Relaxed structures: Sr2Au3Ga4Sb

In Sr2Au3Ga4Sb, one Ga atom in 12 (site 1 of 3) was replaced by Zn or In. All runs used one cell of 30 atoms, in which the atoms and the lattice relaxed.

Sr2Au3Ga4Sb (C222), relaxed in r2SCAN:
{"group": "C222", "cell": {"a": 6.342, "b": 6.396, "c": 10.996}, "sites": [["Au", "2a", 0, 0, 0], ["Au", "4k", 0.25, 0.25, 0.6227], ["Ga", "2c", 0, 0.5, 0.5], ["Ga", "2d", 0, 0, 0.5], ["Ga", "4k", 0.25, 0.25, 0.8524], ["Sb", "2b", 0, 0.5, 0], ["Sr", "4k", 0.25, 0.25, 0.2584]]}

Sr2Au3Ga4Sb (C222), relaxed in PBEsol:
{"group": "C222", "cell": {"a": 6.281, "b": 6.33, "c": 10.966}, "sites": [["Au", "2a", 0, 0, 0], ["Au", "4k", 0.25, 0.25, 0.6234], ["Ga", "2c", 0, 0.5, 0.5], ["Ga", "2d", 0, 0, 0.5], ["Ga", "4k", 0.25, 0.25, 0.8519], ["Sb", "2b", 0, 0.5, 0], ["Sr", "4k", 0.25, 0.25, 0.2583]]}

Zn substituting for Ga (site 1 of 3) in Sr2Au3Ga4Sb (C222), 1 in 12, relaxed in r2SCAN:
{"group": "C222", "cell": {"a": 6.342, "b": 19.211, "c": 10.973}, "sites": [["Au", "2a", 0, 0, 0], ["Au", "4g", 0, 0.3341, 0], ["Au", "4k", 0.25, 0.25, 0.3745], ["Au", "8l", 0.2479, 0.0846, 0.6199], ["Ga", "2d", 0, 0, 0.5], ["Ga", "4h", 0, 0.1699, 0.5], ["Ga", "4h", 0, 0.3325, 0.5], ["Ga", "4k", 0.25, 0.25, 0.1445], ["Ga", "8l", 0.2476, 0.4175, 0.8506], ["Sb", "2b", 0, 0.5, 0], ["Sb", "4g", 0, 0.1646, 0], ["Sr", "4k", 0.25, 0.25, 0.7441], ["Sr", "8l", 0.2488, 0.0838, 0.2603], ["Zn", "2c", 0, 0.5, 0.5]]}

Zn substituting for Ga (site 1 of 3) in Sr2Au3Ga4Sb (C222), 1 in 12, relaxed in PBEsol:
{"group": "C222", "cell": {"a": 6.276, "b": 18.976, "c": 10.97}, "sites": [["Au", "2a", 0, 0, 0], ["Au", "4g", 0, 0.3341, 0], ["Au", "4k", 0.25, 0.25, 0.374], ["Au", "8l", 0.2479, 0.0845, 0.6212], ["Ga", "2d", 0, 0, 0.5], ["Ga", "4h", 0, 0.1694, 0.5], ["Ga", "4h", 0, 0.3328, 0.5], ["Ga", "4k", 0.25, 0.25, 0.1455], ["Ga", "8l", 0.2479, 0.4174, 0.85], ["Sb", "2b", 0, 0.5, 0], ["Sb", "4g", 0, 0.1647, 0], ["Sr", "4k", 0.25, 0.25, 0.744], ["Sr", "8l", 0.2493, 0.0836, 0.2601], ["Zn", "2c", 0, 0.5, 0.5]]}

In substituting for Ga (site 1 of 3) in Sr2Au3Ga4Sb (C222), 1 in 12, relaxed in r2SCAN:
{"group": "C222", "cell": {"a": 6.359, "b": 19.254, "c": 11.07}, "sites": [["Au", "2a", 0, 0, 0], ["Au", "4g", 0, 0.3331, 0], ["Au", "4k", 0.25, 0.25, 0.3764], ["Au", "8l", 0.2386, 0.0872, 0.6279], ["Ga", "2d", 0, 0, 0.5], ["Ga", "4h", 0, 0.1685, 0.5], ["Ga", "4h", 0, 0.3332, 0.5], ["Ga", "4k", 0.25, 0.25, 0.1479], ["Ga", "8l", 0.2488, 0.0837, 0.8552], ["In", "2c", 0, 0.5, 0.5], ["Sb", "2b", 0, 0.5, 0], ["Sb", "4g", 0, 0.1682, 0], ["Sr", "4k", 0.25, 0.25, 0.7425], ["Sr", "8l", 0.2496, 0.0841, 0.2544]]}

In substituting for Ga (site 1 of 3) in Sr2Au3Ga4Sb (C222), 1 in 12, relaxed in PBEsol:
{"group": "C222", "cell": {"a": 6.294, "b": 19.053, "c": 11.045}, "sites": [["Au", "2a", 0, 0, 0], ["Au", "4g", 0, 0.3331, 0], ["Au", "4k", 0.25, 0.25, 0.3756], ["Au", "8l", 0.2383, 0.0872, 0.6285], ["Ga", "2d", 0, 0, 0.5], ["Ga", "4h", 0, 0.1686, 0.5], ["Ga", "4h", 0, 0.3332, 0.5], ["Ga", "4k", 0.25, 0.25, 0.1483], ["Ga", "8l", 0.2486, 0.0836, 0.8547], ["In", "2c", 0, 0.5, 0.5], ["Sb", "2b", 0, 0.5, 0], ["Sb", "4g", 0, 0.1681, 0], ["Sr", "4k", 0.25, 0.25, 0.743], ["Sr", "8l", 0.2497, 0.416, 0.2543]]}
